Computed properties of Ag2Al2SO3 (Pc)

Ag2Al2SO3 was built from AgAlO2 (Pna21) by replacing 25% of the O by S in an ordered pattern.

Structure relaxed by HSE06 in our DFT code. Relaxed separately: r2SCAN (our DFT code) and the machine-learned potential MACE-MPA-0.

Computing times, on virtual CPUs of a shared AMD EPYC server
Method | k-points | One run
HSE06 (our DFT code) | 3×3×3 | 88 s on 2 CPUs
r2SCAN (our DFT code) | 5×4×5 | 1.7 min on 1 CPU
mBJ (VASP) | 5×4×5 | not given
DD-RSH-CAM (VASP) | 3×2×3 | not given
G0W0@r2SCAN (VASP) | 2×2×2 | not given
evGW0@PBEsol (VASP) | 2×2×2 | not given
MACE-MPA-0 | n/a | under 1 s on 1 CPU
One run is the wall time to compute the 16-atom cell from scratch, at fixed geometry with those k-points, plus any analysis of its bands, orbitals and charges, which differs between methods. One run of DD-RSH-CAM (VASP) leaves out the run for its permittivity. Semilocal runs correct the energies, forces and stresses of HSE06 (our DFT code) for a coarse k-mesh, and a single run's time leaves them out.

The formation energy's elemental references include the S8 molecule. The HSE06 k-mesh is coarse, which can put its gap about 0.05 eV off.

The crystal is monoclinic (Pc). Its primitive cell in extended XYZ format, in Å:
16
Lattice="5.3471 0 0 0 7.5329 -0.5154 0 -0.4118 5.8956" pbc="T T T"
S 0.143 4.319 1.722
S 2.53 0.347 4.928
O 5.176 2.872 4.54
O 2.844 6.844 1.334
O 0.576 1.062 2.387
O 4.747 5.707 5.106
O 2.097 4.622 5.077
O 3.274 2.146 2.416
Al 0.4 4.302 5.335
Al 4.926 2.406 2.887
Al 2.274 0.742 2.645
Al 3.095 6.378 -0.318
Ag 0.126 0.632 5.802
Ag 4.947 6.554 2.76
Ag 2.548 4.605 2.596
Ag 3.074 2.994 0.07

Property | HSE06 | r2SCAN | MACE-MPA-0
Band gap (eV) | 2.25 | 1.42 | n/a
Formation energy (eV/atom) | −1.718 | −1.813 | −1.716
Volume per atom (Å³) | 14.77 | 14.58 | 14.99
Bulk modulus (GPa) | n/a | n/a | 73

In HSE06 the gap is indirect. The self-consistent evGW0@PBEsol in the program VASP gives a band gap of 2.18 eV. The hybrid DD-RSH-CAM in the program VASP disagrees on the band gap, giving 3.27 eV. Local-orbital LDA in the program CP2K disagrees on the band gap, giving 0.82 eV.

At 0 K, HSE06 finds no imaginary vibration at the zone centre. Its HSE06 energy of mixing from AgAlO2 and AgAlS2 in the Pna21 structure is −4 meV/atom.